Relaxed structures: Co5NiB2

In Co5NiB2, one B atom in 8 (site 2 of 2) was replaced by C or P. All runs used one cell of 32 atoms, in which the atoms and the lattice relaxed.

Co5NiB2 (Pmn21), spin-polarized, relaxed in PBEsol:
{"group": "Pmn2_1", "cell": {"a": 6.53, "b": 5.121, "c": 4.321}, "sites": [["B", "2a", 0, 0.1335, 0.0654], ["B", "2a", 0, 0.631, 0.4389], ["Co", "2a", 0, 0.2747, 0.6299], ["Co", "4b", 0.1906, 0.9337, 0.3489], ["Co", "4b", 0.1914, 0.4351, 0.149], ["Ni", "2a", 0, 0.7765, 0.8699]]}

Co5NiB2 (Pmn21), spin-polarized, relaxed in r2SCAN (doubtful):
{"group": "Pmn2_1", "cell": {"a": 6.56, "b": 5.165, "c": 4.365}, "sites": [["B", "2a", 0, 0.1316, 0.0608], ["B", "2a", 0, 0.6322, 0.4412], ["Co", "2a", 0, 0.2756, 0.6301], ["Co", "4b", 0.1902, 0.9336, 0.3501], ["Co", "4b", 0.1918, 0.4335, 0.1497], ["Ni", "2a", 0, 0.7769, 0.8683]]}

C substituting for B (site 2 of 2) in Co5NiB2 (Pmn21), 1 in 8, spin-polarized, relaxed in PBEsol:
32
Lattice="0 5.074 4.3189 0 -5.0966 4.3455 6.5368 -0.0113 4.3322" pbc="T T T"
B 0.008 1.867 2.429
Co 1.221 0.314 2.843
Co 1.249 -2.224 3.686
Co 3.268 1.361 3.712
Co 1.259 2.877 3.677
B 0.016 4.399 4.055
B 3.268 -1.879 4.605
Ni 0.001 1.136 4.899
Co 2.017 -0.35 4.996
Co 4.52 -0.35 4.996
Co 2.024 2.201 5.832
Co 4.513 2.201 5.832
Co 2.051 -2.95 5.851
Co 4.486 -2.95 5.851
Co 0.003 -1.422 5.936
Co 6.533 -1.422 5.936
B 3.268 0.659 6.2
C 3.268 -4.433 6.255
Ni 3.268 -1.158 7.049
Ni 3.268 3.966 7.059
Co 1.252 0.321 7.161
Co 5.285 0.321 7.161
Co 5.278 -2.219 8.023
Co 3.268 1.405 8.044
Co 5.288 2.85 8.005
B 6.521 -0.698 8.4
B 3.268 -1.901 8.906
Ni 6.535 -3.96 9.244
Co 2.049 -0.321 9.351
Co 4.487 -0.321 9.351
B 6.529 1.844 11.094
Co 5.316 0.292 11.507

C substituting for B (site 2 of 2) in Co5NiB2 (Pmn21), 1 in 8, spin-polarized, relaxed in r2SCAN (doubtful):
32
Lattice="0 5.1244 4.3627 0 -5.1456 4.3877 6.5645 -0.0106 4.3752" pbc="T T T"
B 0.005 1.88 2.447
Co 1.223 0.319 2.861
Co 1.25 -2.239 3.728
Co 1.264 2.911 3.716
Co 3.282 1.389 3.758
B 0.018 4.453 4.11
B 3.282 -1.892 4.64
Ni 0.003 -3.992 4.97
Co 2.027 -0.351 5.036
Co 4.537 -0.351 5.036
Co 2.061 -2.98 5.909
Co 4.503 -2.98 5.909
Co 2.028 2.216 5.893
Co 4.537 2.216 5.893
Co 0.005 -1.442 5.99
Co 6.559 -1.442 5.99
C 3.282 -4.493 6.347
B 3.282 0.657 6.271
Ni 3.282 -1.167 7.131
Ni 3.282 4.004 7.141
Co 1.255 0.323 7.221
Co 5.309 0.323 7.221
Co 5.3 -2.235 8.104
Co 3.282 1.433 8.107
Co 5.314 2.886 8.09
B 6.547 -0.692 8.497
B 3.282 -1.908 8.995
Ni 6.561 1.132 9.333
Co 2.059 -0.321 9.43
Co 4.506 -0.321 9.43
B 6.559 1.859 11.197
Co 5.341 0.297 11.611

P substituting for B (site 2 of 2) in Co5NiB2 (Pmn21), 1 in 8, spin-polarized, relaxed in PBEsol:
32
Lattice="0 5.2216 4.3622 0 -5.1822 4.3159 6.5439 0.0197 4.339" pbc="T T T"
Co 0.02 -1.395 1.613
Co 1.222 0.386 2.833
Co 1.242 -2.24 3.673
Co 1.225 2.926 3.718
Co 3.272 1.455 3.885
B 0.002 -0.683 4.044
B 3.272 -1.887 4.587
Ni 0.013 -4.037 4.882
Co 2.017 -0.341 5.002
Co 4.527 -0.341 5.002
Co 1.973 -2.788 5.847
Co 4.571 -2.788 5.847
Co 1.997 2.269 5.88
Co 4.546 2.269 5.88
P 3.272 -4.449 6.184
B 3.272 0.724 6.218
B 0.007 1.964 6.76
B 6.536 1.964 6.76
Ni 3.272 -1.108 7.096
Ni 3.272 3.971 7.083
Co 1.251 0.379 7.158
Co 5.293 0.379 7.158
Co 5.319 -2.256 8.034
Co 5.302 2.981 8.035
Co 3.272 1.478 8.132
B 6.542 4.538 8.406
B 3.272 -1.908 8.947
Ni 6.531 1.185 9.244
Co 1.989 -0.385 9.281
Co 4.555 -0.385 9.281
Co 6.524 -1.356 10.291
Co 5.322 0.425 11.511

P substituting for B (site 2 of 2) in Co5NiB2 (Pmn21), 1 in 8, spin-polarized, relaxed in r2SCAN (doubtful):
32
Lattice="0 5.2875 4.4007 0 -5.2427 4.3481 6.5715 0.0224 4.3744" pbc="T T T"
Co 0.031 -1.422 1.623
Co 1.233 0.392 2.853
Co 1.256 -2.259 3.704
Co 1.229 2.954 3.757
Co 3.286 1.495 3.918
B 0.001 4.58 4.109
B 3.286 -1.898 4.621
Ni 0.019 -4.106 4.933
Co 2.031 -0.34 5.032
Co 4.541 -0.34 5.032
Co 1.977 -2.809 5.904
Co 4.594 -2.809 5.904
Co 2.003 2.299 5.931
Co 4.569 2.299 5.931
P 3.286 -4.506 6.234
B 3.286 0.742 6.288
B 0.007 1.979 6.808
B 6.564 1.979 6.808
Ni 3.286 -1.094 7.159
Co 1.253 0.385 7.205
Co 5.318 0.385 7.205
Ni 3.286 4.039 7.159
Co 5.343 -2.288 8.105
Co 5.316 3.029 8.105
Co 3.286 1.517 8.202
B 6.57 -0.663 8.457
B 3.286 -1.923 9.006
Co 2.014 -0.394 9.335
Co 4.557 -0.394 9.335
Ni 6.552 1.182 9.334
Co 6.54 -1.377 10.372
Co 5.338 0.437 11.602
